Relaxed structures: RuIn2

One point defect at a time was put into RuIn2: In vacancy; Ru vacancy; H interstitial. The perfect cell has 24 atoms. Its lattice was held, and the atoms relaxed.

A neutral In vacancy in RuIn2 (Fddd), 24-atom cell, relaxed in PBEsol:
23
Lattice="-5.1871 4.3933 -4.7316 5.1871 4.3933 4.7316 5.1871 -4.3933 -4.7316" pbc="T T T"
In 2.305 1.468 -4.964
In 2.753 -1.69 -4.755
In 5.027 2.704 -4.708
Ru 2.579 4.293 -4.702
In -0.127 2.923 -4.581
In 3.878 0.777 -2.506
In 1.297 -0.788 -2.366
In 6.484 -0.805 -2.366
Ru 1.297 2.026 -2.366
Ru 6.484 2.091 -2.366
In -1.916 4.108 -2.392
In 1.297 4.776 -2.366
Ru 3.843 -2.084 -2.333
In 4.51 4.108 -2.34
Ru 2.679 0.052 -0.19
In 2.721 2.923 -0.15
In 5.245 1.552 0.011
Ru 0.015 4.293 -0.03
In 2.536 5.945 -0.011
In 0.288 1.468 0.232
Ru 5.102 4.445 0.19
Ru 3.938 2.309 2.333
In 3.903 5.17 2.506

A neutral Ru vacancy in RuIn2 (Fddd), 24-atom cell, relaxed in PBEsol:
{"group": "I222", "cell": {"a": 8.787, "b": 9.463, "c": 10.374}, "sites": [["In", "4e", 0.1716, 0.5, 0.5], ["In", "4f", 0.1831, 0.5, 0], ["In", "8k", 0.0731, 0.2527, 0.1254], ["In", "8k", 0.0737, 0.2443, 0.6231], ["In", "8k", 0.178, 0.0027, 0.2444], ["Ru", "2a", 0, 0, 0], ["Ru", "4j", 0, 0.5, 0.2538], ["Ru", "8k", 0.25, 0.2503, 0.3763]]}

A neutral H interstitial in RuIn2 (Fddd), 24-atom cell, relaxed in PBEsol:
25
Lattice="-5.1871 4.3933 -4.7316 5.1871 4.3933 4.7316 5.1871 -4.3933 -4.7316" pbc="T T T"
In 1.334 0.703 -7.073
Ru -1.249 2.163 -7.104
In 2.642 -1.576 -4.746
Ru 0.052 -0.033 -4.741
In 2.616 1.503 -4.713
In 0.028 2.832 -4.734
Ru -2.534 4.375 -4.731
Ru 2.657 4.358 -4.744
H -3.15 3.248 -3.547
In 1.351 -0.685 -2.37
In 6.552 -0.681 -2.363
In 3.954 0.608 -2.384
Ru 6.525 2.145 -2.381
Ru 1.335 2.168 -2.369
In 3.964 3.689 -2.38
In 1.382 5.026 -2.401
Ru -1.28 6.553 -2.381
In -1.178 3.747 -2.331
In 0.042 1.494 -0.003
In 5.227 1.521 0.003
In 2.63 2.807 -0.017
Ru 0.09 4.366 0.003
In 2.66 5.811 -0.041
In -0.003 7.177 -0.047
In 3.951 5.032 2.356
